Relaxed structures: CaPd6Bi

The Ca and Bi atoms of CaPd6Bi were arranged in different patterns on the sites that they share. All patterns used one cell of 24 atoms with 6 of these sites, and the atoms and the lattice relaxed.

CaPd6Bi (Cmmm), P4/mmm order, relaxed in r2SCAN:
{"group": "Cmmm", "cell": {"a": 5.811, "b": 5.811, "c": 8.113}, "sites": [["Bi", "2d", 0, 0, 0.5], ["Ca", "2a", 0, 0, 0], ["Pd", "2b", 0, 0.5, 0], ["Pd", "2c", 0, 0.5, 0.5], ["Pd", "8m", 0.25, 0.25, 0.2549]]}

CaPd6Bi (Cmmm), P4/mmm order, relaxed in PBEsol:
{"group": "Cmmm", "cell": {"a": 5.758, "b": 5.76, "c": 8.034}, "sites": [["Bi", "2d", 0, 0, 0.5], ["Ca", "2a", 0, 0, 0], ["Pd", "2b", 0, 0.5, 0], ["Pd", "2c", 0, 0.5, 0.5], ["Pd", "8m", 0.25, 0.25, 0.2541]]}

CaPd6Bi (Amm2), relaxed in PBEsol:
{"group": "Amm2", "cell": {"a": 8.145, "b": 5.708, "c": 17.166}, "sites": [["Bi", "2a", 0, 0, 0.6682], ["Bi", "2b", 0.5, 0, 0.3384], ["Bi", "2b", 0.5, 0, 0.6614], ["Ca", "2a", 0, 0, 0.3352], ["Ca", "2a", 0, 0, 0.9988], ["Ca", "2b", 0.5, 0, 0.9991], ["Pd", "2a", 0, 0, 0.1675], ["Pd", "2a", 0, 0, 0.5021], ["Pd", "2a", 0, 0, 0.831], ["Pd", "2b", 0.5, 0, 0.1679], ["Pd", "2b", 0.5, 0, 0.501], ["Pd", "2b", 0.5, 0, 0.8304], ["Pd", "8f", 0.2486, 0.2494, 0.084], ["Pd", "8f", 0.2507, 0.2491, 0.9163], ["Pd", "8f", 0.2539, 0.25, 0.7494]]}
